LiCoMo2O8 (C2/c)

The starting structure is that of LiCrW2O8 (C2/c), with Cr replaced by Co, and W replaced by Mo.

Method
VASP relaxed the atoms and the lattice in PBE+U, with PBE PAW potentials (Li_sv, O, Co, Mo_pv), a 520 eV cutoff, Gaussian smearing of 0.05 eV, U = 3.32 eV on Co d, U = 4.38 eV on Mo d and 3×3×5 k-points along the computed cell's own vectors. r2SCAN was run once at that geometry, with no U, from the same starting spins. The spins are collinear and spin–orbit coupling is left out, so no moment has an orbital part. An atom's moment is the part within a sphere round it, so the atoms' moments needn't add up to the cell's. In a test, such moments on V to Ni lay typically 0.2 to 0.4 μB from measured ordered moments. In a test, a search of spin orders like the one below ended with antiparallel spins for three in four known antiferromagnets, and with parallel ones for seven in eight ferromagnets.

Computing times, on virtual CPUs of a shared Intel Xeon server
Method | k-points | Work | Runs | Total CPU time
PBE+U (VASP) | 3×3×5 | 1 cell of 24 atoms, relaxed | 13 | 3.7 h
r2SCAN (VASP) | 3×3×5 | 1 cell of 24 atoms, fixed geometry | 1 | 3.3 h
A total includes any relaxation, mostly from another method's geometry, and further runs for band edges, spin states, other properties or references, whose cells and meshes can differ.

The PBE+U formation energy is against the pure elements, each relaxed by the same method but with no U on Co or Mo. It includes the fitted corrections of Wang et al. (2021) that the Materials Project uses: −0.687 eV for each O, −1.638 eV for each Co and −3.202 eV for each Mo. In a test on known compounds, such values lay typically 0.05 eV per atom from measured enthalpies, and over 0.18 in one case of ten. It doesn't show whether the crystal is stable against other compounds.

Results
Net spin moment of the 24-atom cell: PBE+U gives 0.00 μB, r2SCAN gives 0.00 μB
Formation energy: PBE+U gives −1.920 eV/atom
Volume: PBE+U gives 11.06 Å³ per atom

In PBE+U the state given has antiparallel spins that cancel, and a gap at the computed k-points. Its spins started with sizes of 4 μB on Co. The crystal was first relaxed from a start with parallel spins, and one other pattern of signs was then tried at that geometry. That lay 10 meV per atom of Co below the first state, so it was relaxed in its turn and is the one given. The first had parallel spins, with a net moment of 8.00 μB for this cell. So small a difference leaves the true order open. The same was done from low starting moments on Co, which ended 19 meV per atom higher, with no moment on Co. The relaxation kept the symmetry of the atoms and their starting spins. Any distortions of under 0.02 Å were then averaged out.

Structure
The crystal is monoclinic (C2/c). Its 24-atom cell in extended XYZ format, in Å:
24
Lattice="4.656 -5.7532 0.0235 4.656 5.7532 0.0235 -0.0545 0 4.9537" pbc="T T T"
Li 4.615 -3.902 3.739
Li 4.642 3.902 1.262
O 3.361 -0.731 2.091
O 5.923 -0.731 0.433
O 5.896 0.731 2.91
O 3.334 0.731 4.568
O 3.482 -2.068 4.523
O 5.748 -2.068 2.955
O 5.775 2.068 0.478
O 3.509 2.068 2.046
O 7.936 -0.566 2.268
O 1.349 -0.566 0.256
O 1.322 0.566 2.732
O 7.909 0.566 4.745
O 3.467 3.52 4.43
O 5.764 3.52 3.047
O 5.791 -3.52 0.57
O 3.494 -3.52 1.954
Co 4.642 -1.841 1.262
Co 4.615 1.841 3.739
Mo 2.249 -1.071 3.707
Mo 6.981 -1.071 3.77
Mo 7.008 1.071 1.293
Mo 2.276 1.071 1.231

Spin moments in μB, in the same order of atoms:
PBE+U: 0.00 0.00 0.18 0.18 −0.18 −0.18 0.06 0.06 −0.06 −0.06 0.00 0.00 0.00 0.00 −0.04 −0.04 0.04 0.04 3.06 −3.06 0.01 0.01 −0.01 −0.01
r2SCAN: 0.00 0.00 0.21 0.21 −0.21 −0.21 0.07 0.07 −0.07 −0.07 0.01 0.01 −0.01 −0.01 −0.04 −0.04 0.04 0.04 3.01 −3.01 0.00 0.00 0.00 0.00